SrVB3O7 (Cmme)

The starting structure is that of CaAlB3O7 (Cmme), with Al replaced by V, and Ca replaced by Sr.

Method
VASP relaxed the atoms and the lattice in PBE+U, with PBE PAW potentials (B, O, V_pv, Sr_sv), a 520 eV cutoff, Gaussian smearing of 0.05 eV, U = 3.25 eV on V d and 4×4×5 k-points along the computed cell's own vectors. r2SCAN was run once at that geometry, with no U, from the same starting spins. The spins are collinear and spin–orbit coupling is left out, so no moment has an orbital part. An atom's moment is the part within a sphere round it, so the atoms' moments needn't add up to the cell's. In a test, such moments on V to Ni lay typically 0.2 to 0.4 μB from measured ordered moments. In a test, a search of spin orders like the one below ended with antiparallel spins for three in four known antiferromagnets, and with parallel ones for seven in eight ferromagnets.

Computing times, on virtual CPUs of a shared server
Method | k-points | Work | Runs | Total CPU time
PBE+U (VASP) | 4×4×5 | 1 cell of 24 atoms, relaxed | 3 | 46 min
r2SCAN (VASP) | 4×4×5 | 1 cell of 24 atoms, fixed geometry | 1 | 35 min
A total includes any relaxation, mostly from another method's geometry, and further runs for band edges, spin states, other properties or references, whose cells and meshes can differ.

The PBE+U formation energy is against the pure elements, each relaxed by the same method but with no U on V. It includes the fitted corrections of Wang et al. (2021) that the Materials Project uses: −0.687 eV for each O and −1.700 eV for each V. In a test on known compounds, such values lay typically 0.05 eV per atom from measured enthalpies, and over 0.18 in one case of ten. It doesn't show whether the crystal is stable against other compounds.

Results
Net spin moment of the 24-atom cell: PBE+U gives 4.00 μB, r2SCAN gives 4.00 μB
Formation energy: PBE+U gives −2.966 eV/atom
Volume: PBE+U gives 9.53 Å³ per atom

In PBE+U the state given has parallel spins, and a gap at the computed k-points. Its spins started with sizes of 3 μB on V. The crystal was first relaxed from a start with parallel spins, and one other pattern of signs was then tried at that geometry. The first state is the one given. The other had antiparallel spins that cancel, and lay within 1 meV per atom of V of it, above or below. So small a difference leaves the true order open. The relaxation kept the symmetry of the atoms and their starting spins. Any distortions of under 0.02 Å were then averaged out.

Structure
The crystal is orthorhombic, Cmme (No. 67), with a = 8.167 Å, b = 12.031 Å, c = 4.654 Å. These and the sites are of the conventional cell, and the computed one has 24 atoms.

Element | Site | Position | Spin moment in PBE+U (μB) | Spin moment in r2SCAN (μB)
B | 8m | 0, 0.1372, 0.4613 | 0.01 | 0.01
B | 4b | 1/4, 0, 1/2 | 0.01 | 0.01
O | 8m | 0, 0.6345, 0.2352 | −0.01 | −0.01
O | 16o | 0.1463, 0.0742, 0.3167 | −0.01 | 0.00
O | 4g | 0, 1/4, 0.3389 | 0.00 | 0.00
V | 4c | 0, 0, 0 | 1.91 | 1.86
Sr | 4e | 1/4, 1/4, 0 | 0.00 | 0.00